Crystal record: PdAlSn (R3m)

PdAlSn was modelled from AgInSb (R3m; itself made from In by substitution) by replacing Sb by Sn, then replacing Ag by Pd, then replacing In by Al.

Method
VASP relaxed the cell in r2SCAN, with PBE PAW potentials (Al, Pd, Sn_d), a 450 eV cutoff, Gaussian smearing of 0.1 eV. That geometry also served for RPA@r2SCAN (VASP). A copy was also relaxed with PBEsol (GPAW) and the machine-learned potential PET-OMat-S.

Computing times, on virtual CPUs of a shared Intel Xeon server
Method | k-points | One run
r2SCAN (VASP) | 13×13×13 | not given
r2SCAN (GPAW) | 13×13×13 | 9.1 min on 6 CPUs
PBEsol (GPAW) | 13×13×13 | 3.3 min on 6 CPUs
MS-PBEl (VASP) | 13×13×13 | not given
RPA@r2SCAN (VASP) | n/a | not given
PET-OMat-S | n/a | under 1 s on 1 CPU
One run is the wall time to compute the 3-atom cell from scratch, at fixed geometry with those k-points, plus any analysis of its bands, orbitals and charges, which differs between methods. The RPA's time for a cell covers about twenty starts of its program, on the primitive cell and several k-meshes, which count as one run.

A machine-learned potential finds that this structure, once disturbed, distorts and gains at least 47 meV per atom. The RPA's numerical error is about 5 meV per atom in a crystal with a clear gap and 15 in one without, or at times three times that, so it doesn't resolve smaller differences. The Fermi velocity is from interpolated bands, which at times puts it 10 to 20% too low. The density of states is a broadened average over interpolated bands, and can be 20% or more from the value at the Fermi level itself.

Structure
data_PdAlSn
_symmetry_space_group_name_H-M 'R3m'
_symmetry_Int_Tables_number 160
_cell_length_a 3.182
_cell_length_b 3.182
_cell_length_c 19.062
_cell_angle_alpha 90
_cell_angle_beta 90
_cell_angle_gamma 120
loop_
_atom_site_label
_atom_site_fract_x
_atom_site_fract_y
_atom_site_fract_z
Pd1 0 0 0.7698
Al1 0 0 0.0116
Sn1 0 0 0.2185

Properties
Property | r2SCAN | PBEsol | RPA@r2SCAN | PET-OMat-S
Formation energy (eV/atom) | −0.223 | −0.309 | −0.298 | −0.309
Volume per atom (Å³) | 18.57 | 18.27 | n/a | 19.13
Density of states at E_F (states/eV per atom) | 0.38 | 0.39 | n/a | n/a
Mean Fermi velocity (10⁵ m/s) | 7.3 | 7.0 | n/a | n/a

It has no band gap in r2SCAN.

Stability
At 0 K, PET-OMat-S finds almost no stiffness against one strain.